Relaxed structures from a DFT study of Cu on As's site in As2Se3 (P21/c)

They can include metastable forms and reference structures, such as a clean host or a free molecule. Learned potentials proposed many of the starting structures, and made any amorphous part.

A periodic cell (As47CuSe72, charge +2), relaxed in r2SCAN+rVV10:
120
Lattice="0.1042 9.9959 12.0943 -0.1042 9.9959 -12.0943 -12.9675 9.9959 -0.0064" pbc="T T T"
Se -2.841 12.035 -10.571
Se -6.433 15.904 -10.331
As -11.331 17.979 -9.27
As -4.62 12.867 -9.208
Se -4.681 10.915 -7.79
Se -0.39 11.019 -7.763
Se -12.728 16.958 -7.546
Se -8.431 17.019 -7.55
Se -6.9 13.898 -7.211
Se -1.591 12.433 -6.28
As -6.356 11.849 -6.102
As -10.313 21.694 -6.149
As -2.548 8.181 -5.987
As -11.349 18.209 -5.94
As -7.035 18.247 -5.934
Cu -3.605 11.401 -5.582
Se -2.002 6.144 -4.868
Se -2.099 16.097 -4.946
Se -10.684 16.172 -4.874
Se -6.431 16.201 -4.863
Se -9.015 12.956 -4.53
Se -4.876 13.112 -4.522
Se -8.934 22.944 -4.547
Se -0.192 13.078 -4.429
Se -3.979 9.207 -4.286
Se -4.218 19.044 -4.22
Se -12.865 19.066 -4.232
Se -8.56 19.098 -4.222
As -0.444 6.962 -3.194
As -4.769 7.096 -3.232
As -4.826 16.949 -3.204
As -0.532 16.867 -3.248
As -9.131 16.988 -3.2
As -6.043 21.944 -2.914
As -10.401 11.914 -2.791
As -1.686 11.971 -2.841
As -10.257 21.9 -2.787
As -6.138 11.937 -2.72
Se -2.255 4.086 -1.876
Se -10.985 14.041 -1.812
Se -6.69 14.076 -1.774
Se -2.306 14.075 -1.83
Se -10.906 24.023 -1.832
Se -1.871 7.967 -1.48
Se -6.201 8.053 -1.526
Se -1.907 17.916 -1.512
Se -10.537 18.006 -1.473
Se -6.209 17.975 -1.473
Se -0.159 11.146 -1.167
Se -4.453 11.182 -1.178
Se -4.5 21.211 -1.196
Se -0.202 1.146 -1.126
Se -8.804 11.16 -1.136
Se -8.656 21.2 -1.095
As -3.881 3.336 -0.264
As -8.029 23.32 -0.159
As -12.494 13.193 -0.098
As -8.187 13.215 -0.054
As -3.804 13.234 -0.106
As -12.458 23.197 -0.129
As -0.511 6.718 0.136
As -4.791 6.808 0.076
As -4.826 16.723 0.122
As -0.495 16.721 0.099
As -9.145 16.754 0.111
As -9.139 26.744 0.097
Se -8.486 8.795 1.157
Se -4.155 8.822 1.179
Se -12.842 18.761 1.185
Se -8.485 18.782 1.201
Se -4.156 18.773 1.155
Se -12.789 28.768 1.152
Se -11.098 11.958 1.519
Se -6.746 11.993 1.501
Se -2.4 12.002 1.477
Se -11.072 21.953 1.462
Se -6.633 21.951 1.57
Se -2.063 5.859 1.821
Se -10.645 15.881 1.831
Se -6.337 15.866 1.841
Se -2.001 15.876 1.823
Se -10.638 25.865 1.815
As -6.908 8.009 2.818
As -2.614 7.963 2.847
As -11.258 17.983 2.842
As -6.901 17.978 2.845
As -2.574 17.993 2.814
As -12.433 13.036 3.221
As -8.142 13.006 3.231
As -3.805 13.013 3.206
As -12.467 22.979 3.187
As -8.317 22.997 3.223
Se -8.713 10.875 4.218
Se -4.396 10.889 4.185
Se -0.06 10.874 4.21
Se -8.714 20.855 4.249
Se -4.044 6.934 4.548
Se -12.656 16.948 4.554
Se -8.318 17.004 4.58
Se -3.952 17.008 4.566
Se -10.823 23.76 4.826
Se -10.863 13.764 4.903
Se -6.57 13.791 4.893
Se -2.224 13.774 4.877
As -5.901 11.728 5.904
As -1.596 11.711 5.918
As -10.291 21.71 5.95
As -2.641 8.168 6.13
As -11.288 18.201 6.152
As -6.949 18.271 6.158
Se -10.58 16.169 7.204
Se -6.191 16.261 7.202
Se -0.183 12.918 7.529
Se -4.498 12.965 7.497
Se -12.822 18.997 7.87
Se -8.463 19.091 7.882
As -9.034 16.969 8.879
As -1.61 11.929 9.248
Se -6.505 14.101 10.165
Se -10.457 17.954 10.597

A periodic cell (As47CuSe72, charge -1, net moment 1 μB), relaxed in r2SCAN+rVV10:
120
Lattice="0.1042 9.9959 12.0943 -0.1042 9.9959 -12.0943 -12.9675 9.9959 -0.0064" pbc="T T T"
Se -2.462 11.98 -10.608
Se -6.452 15.907 -10.243
As -11.402 18.065 -9.258
As -3.803 12.998 -8.817
Se -0.229 10.808 -7.955
Se -4.471 10.867 -7.868
Se -12.784 17.023 -7.531
Se -8.453 17.025 -7.526
Se -6.644 13.774 -7.22
Se -2.345 13.788 -7.153
As -5.968 11.72 -6.176
Cu -0.866 12.21 -6.237
As -10.365 21.778 -6.18
As -2.726 8.282 -5.926
As -7.047 18.244 -5.926
As -11.407 18.289 -5.94
Se -2.068 6.227 -4.876
Se -10.747 16.233 -4.888
Se -6.399 16.188 -4.882
Se -2.043 16.152 -4.901
Se -4.559 12.949 -4.586
Se -8.917 12.992 -4.598
Se -8.962 23.015 -4.582
Se -0.174 13.283 -4.336
Se -4.255 9.096 -4.201
Se -12.921 19.139 -4.225
Se -8.558 19.103 -4.21
Se -4.22 19.07 -4.206
As -4.823 6.971 -3.206
As -0.506 7.023 -3.203
As -0.492 16.947 -3.219
As -9.165 16.988 -3.22
As -4.818 16.954 -3.213
As -10.324 11.981 -2.876
As -6 11.981 -2.869
As -1.659 12.117 -2.886
As -10.38 22.047 -2.84
As -6.022 21.981 -2.833
Se -10.912 14.098 -1.883
Se -6.593 14.09 -1.853
Se -2.29 4.095 -1.825
Se -2.345 14.149 -1.765
Se -10.844 24.145 -1.745
Se -6.231 7.975 -1.477
Se -1.923 8.016 -1.477
Se -10.552 17.998 -1.482
Se -6.217 17.969 -1.486
Se -1.906 17.974 -1.501
Se -0.106 1.203 -1.204
Se -8.756 11.19 -1.21
Se -4.445 11.195 -1.184
Se -0.136 11.253 -1.174
Se -8.788 21.195 -1.196
Se -4.446 21.183 -1.174
As -3.776 3.219 -0.085
As -12.403 13.24 -0.146
As -8.119 13.234 -0.143
As -3.845 13.238 -0.092
As -8.122 23.218 -0.109
As -12.426 23.264 -0.1
As -4.835 6.75 0.128
As -0.526 6.772 0.112
As -4.821 16.746 0.121
As -0.52 16.743 0.109
As -9.158 16.758 0.113
As -9.168 26.756 0.127
Se -8.507 8.816 1.171
Se -4.184 8.806 1.171
Se -12.823 18.819 1.152
Se -8.487 18.807 1.159
Se -4.181 18.8 1.171
Se -12.871 28.8 1.154
Se -10.985 12.004 1.398
Se -6.742 11.997 1.471
Se -2.418 12.009 1.489
Se -11.05 22.002 1.493
Se -6.709 21.984 1.479
Se -2.006 5.915 1.842
Se -10.672 15.915 1.829
Se -6.345 15.901 1.835
Se -2.034 15.903 1.837
Se -10.689 25.933 1.848
As -6.939 8.031 2.842
As -2.613 8.026 2.842
As -11.258 18.034 2.825
As -6.924 18.019 2.835
As -2.6 18.026 2.84
As -12.477 12.889 3.142
As -8.15 13.016 3.197
As -3.823 13.016 3.209
As -12.455 23.021 3.207
As -8.102 23.006 3.2
Se -8.723 10.908 4.217
Se -4.411 10.905 4.219
Se -0.081 10.912 4.213
Se -8.727 20.894 4.191
Se -4.025 7.024 4.565
Se -12.66 17.02 4.551
Se -8.337 17.012 4.559
Se -4.006 17.02 4.571
Se -10.899 13.786 4.795
Se -6.573 13.811 4.863
Se -2.254 13.808 4.877
Se -10.883 23.806 4.871
As -5.927 11.768 5.93
As -1.595 11.761 5.931
As -10.221 21.756 5.913
As -2.613 8.224 6.161
As -6.939 18.238 6.164
As -11.27 18.251 6.154
Se -10.615 16.196 7.197
Se -6.292 16.187 7.218
Se -4.522 12.994 7.526
Se -0.197 12.997 7.521
Se -12.785 19.079 7.878
Se -8.452 19.085 7.885
As -9.053 16.97 8.88
As -1.595 11.985 9.252
Se -6.502 14.092 10.27
Se -10.453 17.989 10.609

A periodic cell (As47CuSe72, charge +1, net moment 1 μB), relaxed in r2SCAN+rVV10:
120
Lattice="0.1042 9.9959 12.0943 -0.1042 9.9959 -12.0943 -12.9675 9.9959 -0.0064" pbc="T T T"
Se -2.597 12 -10.603
Se -6.44 15.912 -10.296
As -11.337 18.006 -9.277
As -3.841 12.965 -8.811
Se -4.574 10.856 -7.858
Se -0.4 11.05 -7.772
Se -12.743 16.994 -7.553
Se -8.436 17.019 -7.552
Se -6.715 13.877 -7.28
Se -1.593 12.485 -6.296
As -6.248 11.824 -6.18
As -10.349 21.725 -6.174
As -2.598 8.205 -5.968
As -11.358 18.228 -5.94
As -7.049 18.245 -5.939
Cu -3.662 11.412 -5.682
Se -2.088 16.109 -4.957
Se -2.023 6.158 -4.877
Se -10.701 16.182 -4.887
Se -6.426 16.195 -4.878
Se -8.996 12.983 -4.566
Se -8.968 22.942 -4.566
Se -4.834 13.112 -4.505
Se -0.21 13.101 -4.406
Se -4.058 9.179 -4.263
Se -12.877 19.069 -4.226
Se -8.563 19.09 -4.216
Se -4.218 19.052 -4.217
As -0.524 16.878 -3.255
As -0.46 6.958 -3.202
As -4.781 7.053 -3.222
As -4.831 16.949 -3.215
As -9.139 16.973 -3.211
As -6.052 21.964 -2.86
As -10.401 11.948 -2.843
As -6.142 11.937 -2.754
As -1.715 11.983 -2.841
As -10.355 21.894 -2.848
Se -11.009 24.019 -1.893
Se -2.309 4.08 -1.848
Se -10.988 14.059 -1.837
Se -6.699 14.073 -1.798
Se -2.345 14.08 -1.82
Se -6.21 8.024 -1.516
Se -1.881 7.96 -1.482
Se -1.906 17.919 -1.52
Se -10.546 17.98 -1.482
Se -6.215 17.969 -1.482
Se -0.191 1.153 -1.18
Se -0.209 11.146 -1.152
Se -8.826 11.169 -1.167
Se -4.486 11.175 -1.175
Se -8.782 21.173 -1.168
Se -4.501 21.197 -1.164
As -8.155 23.253 -0.164
As -3.853 3.273 -0.136
As -12.52 13.2 -0.138
As -8.2 13.215 -0.078
As -3.845 13.229 -0.103
As -12.491 23.202 -0.131
As -0.505 6.721 0.129
As -4.812 6.779 0.093
As -4.821 16.737 0.121
As -0.499 16.733 0.104
As -9.141 16.751 0.111
As -9.144 26.741 0.099
Se -8.489 8.801 1.145
Se -12.796 28.789 1.14
Se -4.154 8.809 1.171
Se -12.834 18.766 1.176
Se -8.485 18.796 1.168
Se -4.154 18.791 1.153
Se -11.119 11.981 1.493
Se -6.767 11.995 1.489
Se -2.439 12.005 1.484
Se -11.083 21.987 1.465
Se -6.749 22.064 1.454
Se -2.045 5.867 1.828
Se -10.641 15.891 1.835
Se -6.33 15.896 1.847
Se -2.002 15.893 1.833
Se -10.647 25.886 1.821
As -6.916 8.027 2.818
As -2.613 7.975 2.846
As -11.247 17.999 2.836
As -6.91 18.015 2.832
As -2.581 18.013 2.822
As -8.159 13.012 3.219
As -3.841 13.018 3.212
As -12.454 13.06 3.195
As -12.493 22.999 3.192
As -8.191 23.056 3.153
Se -8.743 10.886 4.201
Se -4.429 10.897 4.199
Se -0.094 10.884 4.2
Se -8.696 20.933 4.198
Se -4.038 6.953 4.551
Se -12.646 16.973 4.552
Se -8.314 17.027 4.571
Se -3.968 17.013 4.563
Se -10.877 13.791 4.872
Se -6.598 13.793 4.894
Se -2.263 13.783 4.878
Se -10.923 23.791 4.863
As -5.927 11.737 5.926
As -1.618 11.723 5.914
As -10.265 21.744 5.905
As -2.638 8.187 6.134
As -11.275 18.216 6.156
As -6.935 18.276 6.158
Se -10.569 16.175 7.195
Se -6.21 16.247 7.196
Se -0.221 12.94 7.524
Se -4.53 12.977 7.518
Se -12.814 19.012 7.868
Se -8.454 19.093 7.879
As -9.023 16.968 8.875
As -1.651 11.95 9.241
Se -6.544 14.094 10.206
Se -10.453 17.952 10.588

A periodic cell (As23CuSe36), relaxed in r2SCAN+rVV10 with forces of up to 0.13 eV/Å left:
60
Lattice="0 9.9959 0 0.1042 0 12.0943 12.9675 0 0.0064" pbc="T T T"
As 12.54 6.813 0.042
As 3.782 6.788 0.116
As 8.218 6.802 0.163
Se 4.491 8.831 1.16
Se 0.017 8.893 1.173
Se 8.883 8.827 1.27
Se 1.873 2.118 1.414
Se 6.14 1.949 1.497
Se 10.561 2.194 1.503
Se 11.071 5.883 1.744
Se 6.645 5.911 1.819
Se 2.223 6.028 1.813
As 5.998 7.993 2.849
As 10.609 7.999 2.768
As 1.652 8.164 2.824
As 8.974 3.093 3.123
As 0.438 2.957 3.238
As 4.785 2.948 3.252
Se 4.16 0.851 4.237
Se 12.834 0.881 4.211
Se 9.187 6.78 4.523
Se 0.323 7.032 4.535
Se 4.592 6.973 4.554
Se 9.335 1.244 4.677
Se 6.435 3.733 4.867
Se 2.053 3.815 4.855
Se 10.144 4.33 4.884
Cu 11.363 2.252 5.651
As 2.641 1.773 5.922
As 7.218 1.765 5.986
As 1.696 8.286 6.139
As 10.539 8.111 6.212
As 6.022 8.165 6.159
Se 11.231 6.018 7.215
Se 6.645 6.123 7.24
Se 2.356 6.229 7.208
Se 4.132 2.967 7.499
Se 12.605 3.1 7.479
Se 8.393 2.992 7.685
Se 8.92 8.946 7.821
Se 0.128 9.077 7.832
Se 4.547 9.099 7.864
As 8.267 6.873 8.878
As 12.707 6.94 8.911
As 3.918 7.002 8.889
As 2.688 2.044 9.223
As 11.282 2.059 9.162
As 6.931 1.957 9.357
Se 10.631 4.144 10.231
Se 2.21 4.171 10.242
Se 6.375 4.091 10.319
Se 11.193 7.967 10.539
Se 6.924 7.961 10.607
Se 2.523 8.057 10.597
Se 12.895 1.296 10.849
Se 4.216 1.186 10.914
Se 8.526 1.184 11.006
As 0.609 3.332 11.899
As 4.839 3.221 12.015
As 9.187 3.283 11.961

A periodic cell (As23CuSe36), relaxed in r2SCAN+rVV10:
60
Lattice="0 9.9959 0 0.1042 0 12.0943 12.9675 0 0.0064" pbc="T T T"
As 8.115 6.725 0.15
As 3.776 6.765 0.136
As 12.428 6.773 0.117
Se 0.067 8.836 1.17
Se 4.462 8.808 1.178
Se 8.773 8.769 1.205
Se 1.929 1.988 1.413
Se 6.237 1.973 1.501
Se 10.562 2.023 1.546
Se 2.24 5.946 1.84
Se 10.936 5.872 1.824
Se 6.584 5.878 1.852
As 1.653 8.072 2.836
As 6.006 7.995 2.854
As 10.354 7.965 2.853
As 0.497 2.971 3.12
As 4.816 2.994 3.208
As 9.258 2.982 3.354
Se 4.194 0.877 4.196
Se 12.699 0.95 4.162
Se 8.601 0.858 4.283
Se 8.952 6.907 4.575
Se 0.283 7.026 4.56
Se 4.586 6.99 4.563
Se 2.042 3.791 4.826
Se 6.365 3.757 4.894
Se 10.725 3.818 5.032
As 7.05 1.699 5.936
As 2.701 1.756 5.906
Cu 12.292 2.351 5.915
As 6.017 8.176 6.169
As 10.334 8.18 6.155
As 1.665 8.277 6.157
Se 6.642 6.128 7.239
Se 11.059 6.136 7.23
Se 2.332 6.222 7.205
Se 8.469 2.891 7.543
Se 4.128 2.965 7.5
Se 12.826 3.428 7.833
Se 8.819 8.992 7.88
Se 0.126 9.111 7.852
Se 4.53 9.073 7.884
As 8.226 6.889 8.906
As 3.897 6.975 8.893
As 12.587 6.995 8.914
As 2.749 1.966 9.247
As 11.323 2.164 9.232
As 7.06 1.916 9.274
Se 6.474 4.037 10.263
Se 2.229 4.089 10.276
Se 10.659 4.171 10.385
Se 6.837 7.937 10.618
Se 2.502 8.002 10.614
Se 11.132 7.99 10.602
Se 4.301 1.151 10.912
Se 12.883 1.257 10.874
Se 8.646 1.152 10.95
As 0.648 3.264 11.942
As 4.952 3.196 11.979
As 9.189 3.203 12.057

A periodic cell (As47CuSe72), relaxed in r2SCAN+rVV10:
120
Lattice="0.1042 9.9959 12.0943 -0.1042 9.9959 -12.0943 -12.9675 9.9959 -0.0064" pbc="T T T"
Se -2.476 12.035 -10.592
Se -6.437 15.885 -10.251
As -11.374 18.052 -9.252
As -3.8 13.01 -8.791
Se -0.372 10.965 -7.963
Se -4.459 10.896 -7.84
Se -12.78 17.043 -7.525
Se -8.447 17.004 -7.519
Se -6.663 13.788 -7.217
Se -2.317 13.818 -7.107
As -6.004 11.734 -6.166
Cu -0.812 12.311 -6.178
As -10.34 21.769 -6.171
As -2.715 8.292 -5.921
As -7.04 18.232 -5.93
As -11.387 18.288 -5.935
Se -2.067 6.234 -4.878
Se -2.02 16.132 -4.856
Se -10.744 16.231 -4.881
Se -6.405 16.181 -4.87
Se -8.932 12.982 -4.595
Se -4.622 12.973 -4.572
Se -8.944 23.004 -4.579
Se -0.239 13.389 -4.282
Se -4.243 9.102 -4.196
Se -4.198 19.046 -4.23
Se -12.896 19.145 -4.221
Se -8.541 19.1 -4.214
As -4.816 6.979 -3.208
As -0.499 7.025 -3.211
As -9.155 16.988 -3.219
As -4.82 16.951 -3.207
As -0.459 16.972 -3.193
As -10.341 11.976 -2.868
As -6.034 11.979 -2.845
As -1.756 12.166 -2.849
As -10.346 22.02 -2.83
As -6.011 21.976 -2.822
Se -10.926 14.098 -1.885
Se -2.291 4.111 -1.832
Se -6.617 14.091 -1.838
Se -10.864 24.127 -1.772
Se -2.416 14.192 -1.725
Se -6.223 7.973 -1.471
Se -1.916 8.012 -1.479
Se -10.545 18.004 -1.484
Se -6.214 17.98 -1.483
Se -1.896 17.99 -1.486
Se -0.126 1.21 -1.186
Se -8.775 11.193 -1.191
Se -4.447 11.194 -1.182
Se -0.184 11.276 -1.205
Se -8.766 21.196 -1.178
Se -4.427 21.201 -1.159
As -3.789 3.26 -0.094
As -8.139 13.243 -0.126
As -3.898 13.234 -0.055
As -12.416 13.252 -0.146
As -8.115 23.24 -0.108
As -12.455 23.28 -0.111
As -4.823 6.744 0.121
As -0.503 6.771 0.094
As -9.154 16.765 0.112
As -4.823 16.759 0.129
As -0.514 16.765 0.127
As -9.151 26.749 0.126
Se -8.485 8.805 1.181
Se -4.178 8.788 1.195
Se -12.846 18.822 1.154
Se -8.5 18.81 1.173
Se -4.191 18.813 1.185
Se -12.846 28.819 1.175
Se -11.008 11.994 1.415
Se -6.758 11.998 1.479
Se -2.433 12.018 1.494
Se -11.084 22.014 1.472
Se -6.686 22.026 1.482
Se -1.984 5.893 1.818
Se -10.673 15.925 1.831
Se -6.34 15.907 1.845
Se -2.024 15.916 1.849
Se -10.67 25.928 1.85
As -6.923 8 2.849
As -2.577 7.991 2.829
As -11.257 18.047 2.818
As -6.93 18.023 2.842
As -2.602 18.037 2.843
As -12.436 12.995 3.123
As -8.147 13.019 3.208
As -3.834 13.008 3.23
As -12.477 23.026 3.209
As -8.117 23.019 3.202
Se -8.735 10.902 4.211
Se -4.421 10.891 4.227
Se -0.092 10.91 4.206
Se -8.734 20.9 4.18
Se -3.966 6.93 4.567
Se -12.648 17.025 4.555
Se -8.342 17.019 4.571
Se -4.005 17.044 4.579
Se -10.877 13.799 4.821
Se -6.571 13.798 4.876
Se -2.255 13.802 4.886
Se -10.884 23.803 4.86
As -5.928 11.749 5.943
As -1.597 11.752 5.936
As -10.233 21.75 5.908
As -2.586 8.183 6.152
As -6.939 18.249 6.164
As -11.265 18.269 6.154
Se -10.621 16.216 7.207
Se -6.297 16.199 7.223
Se -4.521 12.986 7.526
Se -0.195 12.989 7.522
Se -12.782 19.094 7.882
Se -8.446 19.1 7.891
As -9.042 16.985 8.881
As -1.606 11.992 9.257
Se -6.508 14.096 10.258
Se -10.435 17.994 10.623

A periodic cell (As47CuSe72, charge +2), relaxed in r2SCAN+rVV10:
120
Lattice="0.1042 9.9959 12.0943 -0.1042 9.9959 -12.0943 -12.9675 9.9959 -0.0064" pbc="T T T"
Se -2.525 12.119 -10.663
Se -6.461 15.926 -10.264
As -11.343 18.025 -9.251
As -3.93 13.108 -8.936
Se -4.606 10.941 -8.098
Se -0.129 10.85 -8.003
Cu -2.444 10.074 -7.589
Se -12.755 17.028 -7.526
Se -8.451 17.012 -7.526
Se -6.685 13.814 -7.271
Se -2.308 13.769 -7.199
As -6.093 11.759 -6.229
Se -1.461 11.838 -6.168
As -10.302 21.755 -6.201
As -2.838 8.233 -5.969
As -11.348 18.255 -5.939
As -7.054 18.254 -5.937
Se -2.059 6.239 -4.885
Se -10.733 16.212 -4.864
Se -6.41 16.212 -4.87
Se -2.043 16.187 -4.816
Se -4.674 12.984 -4.663
Se -8.909 12.95 -4.598
Se -8.958 23.016 -4.592
Se -4.264 9.143 -4.225
Se -12.869 19.148 -4.242
Se -8.552 19.105 -4.208
Se -4.21 19.096 -4.223
As -4.846 7.026 -3.194
As -0.493 7.05 -3.218
As -9.154 16.994 -3.204
As -4.828 17 -3.212
As -0.476 17.039 -3.17
As -10.343 11.973 -2.865
As -5.996 11.993 -2.899
As -10.413 22.023 -2.902
As -6.065 21.985 -2.842
As -2.033 12.06 -2.635
Se -2.304 4.149 -1.889
Se -10.917 14.104 -1.888
Se -6.538 14.075 -1.865
Se -11.074 24.119 -1.905
Se -2.377 14.278 -1.753
Se -1.919 8.011 -1.481
Se -6.236 8.053 -1.469
Se -10.574 18.006 -1.488
Se -6.233 18.016 -1.482
Se -1.913 18.043 -1.46
Se -4.085 11.264 -1.37
Se -0.15 1.232 -1.181
Se -8.757 11.197 -1.199
Se -0.332 11.24 -1.159
Se -8.886 21.232 -1.205
Se -4.467 21.248 -1.18
As -3.829 3.335 -0.176
As -8.104 13.247 -0.158
As -12.444 13.287 -0.173
As -8.215 23.3 -0.175
As -12.543 23.301 -0.138
As -3.807 13.336 0.003
As -4.845 6.793 0.119
As -0.505 6.789 0.119
As -9.182 16.778 0.111
As -4.848 16.789 0.116
As -0.518 16.822 0.142
As -9.169 26.771 0.109
Se -8.52 8.821 1.177
Se -4.204 8.834 1.192
Se -12.851 18.838 1.17
Se -8.544 18.834 1.159
Se -4.193 18.845 1.165
Se -12.857 28.854 1.232
Se -11.032 12.043 1.428
Se -6.714 12.007 1.433
Se -11.128 22.069 1.428
Se -6.787 22.084 1.405
Se -2.413 12.091 1.533
Se -2.024 5.934 1.837
Se -10.682 15.93 1.842
Se -6.351 15.944 1.843
Se -10.685 25.912 1.822
Se -1.998 15.933 1.859
As -6.946 8.035 2.844
As -2.607 8.042 2.844
As -11.271 18.051 2.835
As -6.979 18.057 2.83
As -2.7 18.038 2.872
As -12.428 13.06 3.127
As -8.097 13.045 3.177
As -12.487 23.074 3.213
As -8.192 23.054 3.158
As -3.856 13.079 3.279
Se -8.742 20.918 4.14
Se -8.709 10.923 4.165
Se -4.425 10.93 4.208
Se -0.105 10.945 4.186
Se -3.987 6.979 4.571
Se -12.672 17.033 4.562
Se -8.371 17.03 4.558
Se -4.107 16.959 4.561
Se -10.927 13.798 4.861
Se -6.562 13.82 4.866
Se -2.26 13.829 4.916
Se -10.874 23.816 4.863
As -5.937 11.758 5.935
As -1.597 11.762 5.933
As -10.236 21.746 5.888
As -2.595 8.215 6.166
As -11.278 18.275 6.155
As -6.981 18.267 6.15
Se -10.641 16.224 7.216
Se -6.307 16.231 7.227
Se -4.551 12.995 7.53
Se -0.196 13.005 7.516
Se -12.779 19.138 7.88
Se -8.47 19.114 7.881
As -9.066 17.003 8.886
As -1.621 12.01 9.239
Se -6.587 14.119 10.203
Se -10.454 18.029 10.616

A periodic cell (As23CuSe36, charge -1, net moment 1 μB), relaxed in r2SCAN+rVV10 with forces of up to 0.10 eV/Å left:
60
Lattice="0 9.9959 0 0.1042 0 12.0943 12.9675 0 0.0064" pbc="T T T"
As 3.734 6.744 0.136
As 12.426 6.766 0.109
As 8.159 6.788 0.16
Se 0.052 8.844 1.143
Se 4.427 8.799 1.156
Se 8.788 8.855 1.194
Se 1.973 2.043 1.392
Se 10.69 2.056 1.432
Se 6.207 1.978 1.457
Se 10.932 5.938 1.844
Se 2.205 5.957 1.844
Se 6.617 5.932 1.856
As 5.984 8.041 2.845
As 1.607 8.108 2.839
As 10.368 8.072 2.859
As 0.485 2.84 3.201
As 4.887 2.968 3.245
As 9.254 3.049 3.181
Se 0.036 0.721 4.177
Se 4.266 0.86 4.216
Se 9.306 1.028 4.577
Se 0.259 7.007 4.56
Se 4.609 7.001 4.572
Se 8.92 7.103 4.57
Se 6.58 3.686 4.836
Se 2.065 3.757 4.817
Se 10.603 4.096 4.805
Cu 11.484 2.025 5.55
As 2.701 1.736 5.89
As 7.32 1.702 5.944
As 6.013 8.216 6.181
As 10.387 8.183 6.206
As 1.645 8.252 6.155
Se 11.051 6.099 7.216
Se 2.329 6.184 7.188
Se 6.662 6.155 7.219
Se 12.694 2.927 7.418
Se 4.176 2.961 7.454
Se 8.524 2.977 7.613
Se 8.874 9.03 7.927
Se 0.138 9.063 7.884
Se 4.503 9.078 7.893
As 8.236 6.909 8.897
As 12.582 6.928 8.9
As 3.881 6.956 8.874
As 11.37 1.961 9.124
As 2.73 2.022 9.175
As 7.021 1.995 9.289
Se 2.22 4.13 10.216
Se 10.743 4.054 10.206
Se 6.432 4.106 10.284
Se 2.481 7.984 10.595
Se 6.846 7.95 10.616
Se 11.137 7.97 10.578
Se 12.995 1.243 10.821
Se 4.282 1.192 10.864
Se 8.561 1.198 10.971
As 0.664 3.268 11.912
As 4.886 3.22 11.981
As 9.308 3.246 11.98

A periodic cell (As23CuSe36, charge +1, net moment 1 μB), relaxed in r2SCAN+rVV10 with forces of up to 0.12 eV/Å left:
60
Lattice="0 9.9959 0 0.1042 0 12.0943 12.9675 0 0.0064" pbc="T T T"
As 3.768 6.791 0.112
As 12.538 6.82 0.062
As 8.182 6.787 0.16
Se 4.454 8.832 1.167
Se 0.032 8.892 1.204
Se 8.85 8.806 1.286
Se 6.13 1.956 1.501
Se 1.794 2.089 1.469
Se 10.495 2.196 1.504
Se 11.06 5.852 1.73
Se 6.595 5.9 1.804
Se 2.223 5.983 1.81
As 10.585 7.961 2.747
As 5.962 7.981 2.848
As 1.676 8.103 2.83
As 8.885 3.146 3.08
As 4.756 2.958 3.24
As 0.402 3.04 3.262
Se 4.154 0.863 4.242
Se 12.715 0.973 4.261
Se 9.153 6.72 4.527
Se 0.317 7.008 4.541
Se 9.196 1.249 4.604
Se 4.565 6.958 4.557
Se 10.124 4.425 4.781
Se 2.038 3.82 4.878
Se 6.394 3.756 4.87
Cu 11.178 2.16 5.713
As 2.643 1.768 5.935
As 7.139 1.776 5.98
As 1.692 8.255 6.143
As 10.551 8.088 6.243
As 5.985 8.162 6.159
Se 6.627 6.13 7.246
Se 2.337 6.213 7.23
Se 11.182 6.008 7.256
Se 12.545 2.949 7.422
Se 4.104 2.968 7.519
Se 8.371 2.974 7.668
Se 8.912 8.942 7.814
Se 0.082 9.057 7.808
Se 4.514 9.098 7.865
As 8.247 6.873 8.885
As 12.681 6.945 8.934
As 3.905 7.003 8.903
As 11.251 1.931 9.186
As 2.666 2.014 9.239
As 6.902 1.943 9.345
Se 2.127 4.133 10.247
Se 10.648 4.067 10.157
Se 6.356 4.087 10.3
Se 6.904 7.968 10.608
Se 11.173 7.956 10.569
Se 2.5 8.062 10.599
Se 4.194 1.19 10.938
Se 12.873 1.225 10.874
Se 8.494 1.164 10.999
As 0.536 3.289 11.907
As 9.176 3.27 11.91
As 4.842 3.233 12.013

A periodic cell (As23CuSe36, charge +1, net moment 1 μB), relaxed in r2SCAN+rVV10 with forces of up to 0.12 eV/Å left:
60
Lattice="0 9.9959 0 0.1042 0 12.0943 12.9675 0 0.0064" pbc="T T T"
As 3.875 6.755 0.138
As 12.634 6.79 0.091
As 8.301 6.777 0.179
Se 4.582 8.811 1.158
Se 0.141 8.879 1.198
Se 8.957 8.818 1.271
Se 6.085 1.986 1.502
Se 1.745 2.113 1.478
Se 10.438 2.236 1.49
Se 6.725 5.902 1.839
Se 11.144 5.857 1.767
Se 2.33 5.971 1.843
As 10.685 7.986 2.752
As 1.782 8.103 2.836
As 6.079 7.991 2.862
As 8.83 3.176 3.07
As 4.701 2.974 3.242
As 0.348 3.054 3.269
Se 4.098 0.861 4.209
Se 12.657 0.98 4.246
Se 9.233 6.776 4.542
Se 0.412 7.027 4.548
Se 9.142 1.26 4.574
Se 4.669 6.972 4.563
Se 10.069 4.42 4.8
Se 6.334 3.745 4.89
Se 1.979 3.812 4.903
Cu 11.109 2.152 5.709
As 2.592 1.736 5.917
As 7.082 1.737 5.954
As 6.092 8.149 6.183
As 1.794 8.241 6.172
As 10.644 8.097 6.265
Se 11.284 5.995 7.243
Se 6.744 6.101 7.24
Se 2.451 6.186 7.226
Se 12.498 2.886 7.427
Se 4.056 2.904 7.524
Se 8.32 2.897 7.663
Se 9.008 8.922 7.849
Se 0.201 9.03 7.854
Se 4.615 9.058 7.894
As 8.351 6.84 8.895
As 4.015 6.95 8.914
As 12.779 6.899 8.941
As 11.199 1.876 9.193
As 2.61 1.964 9.246
As 6.838 1.886 9.341
Se 10.59 4.027 10.125
Se 2.072 4.101 10.221
Se 6.292 4.045 10.265
Se 6.994 7.913 10.618
Se 11.273 7.908 10.578
Se 2.604 7.999 10.611
Se 12.811 1.205 10.903
Se 8.432 1.143 11.009
Se 4.135 1.164 10.963
As 0.491 3.285 11.894
As 9.107 3.272 11.883
As 4.784 3.231 11.996
